Relaxed structures: WMoTe4

The amount of Bi in WMoTe4 was varied, by putting it in place of one Mo atom in cells of 36 and 24 atoms. In each cell the atoms and the lattice relaxed.

Bi substituting for Mo in WMoTe4 (P-3m1), 16.7% Bi, relaxed in rev-vdW-DF2 (VASP):
{"group": "P31m", "cell": {"a": 6.227, "c": 28.092}, "sites": [["Bi", "1a", 0, 0, 0.8754], ["Mo", "2b", "1/3", "2/3", 0.8756], ["Mo", "3c", 0, 0.668, 0.1259], ["Te", "1a", 0, 0, 0.0613], ["Te", "1a", 0, 0, 0.1899], ["Te", "1a", 0, 0, 0.5594], ["Te", "1a", 0, 0, 0.6889], ["Te", "2b", "1/3", "2/3", 0.0623], ["Te", "2b", "1/3", "2/3", 0.1896], ["Te", "2b", "1/3", "2/3", 0.5601], ["Te", "2b", "1/3", "2/3", 0.6876], ["Te", "3c", 0, 0.6219, 0.8071], ["Te", "3c", 0, 0.6227, 0.944], ["Te", "3c", 0, 0.6666, 0.4387], ["Te", "3c", 0, 0.6667, 0.3106], ["W", "1a", 0, 0, 0.3747], ["W", "2b", "1/3", "2/3", 0.3747], ["W", "3c", 0, 0.6691, 0.624]]}

Bi substituting for Mo in WMoTe4 (P-3m1), 25% Bi, spin-polarized, relaxed in rev-vdW-DF2 (VASP):
24
Lattice="3.5562 0 0 -1.7781 3.0798 0 0 0 57.477" pbc="T T T"
Te 1.778 1.027 1.155
Bi 0 2.053 3.569
Te 1.778 1.027 5.989
Te 0 2.053 9.449
W 1.778 1.027 11.264
Te 0 2.053 13.079
Te 1.778 1.027 16.481
W 0 2.053 18.296
Te 1.778 1.027 20.111
Te 0 2.053 23.511
Mo 1.778 1.027 25.319
Te 0 2.053 27.126
Te 1.778 1.027 30.523
Mo 0 2.053 32.331
Te 1.778 1.027 34.138
Te 0 2.053 37.539
W 1.778 1.027 39.354
Te 0 2.053 41.168
Te 1.778 1.027 44.567
W 0 2.053 46.381
Te 1.778 1.027 48.196
Te 0 2.053 51.585
Mo 1.778 1.027 53.392
Te 0 2.053 55.201
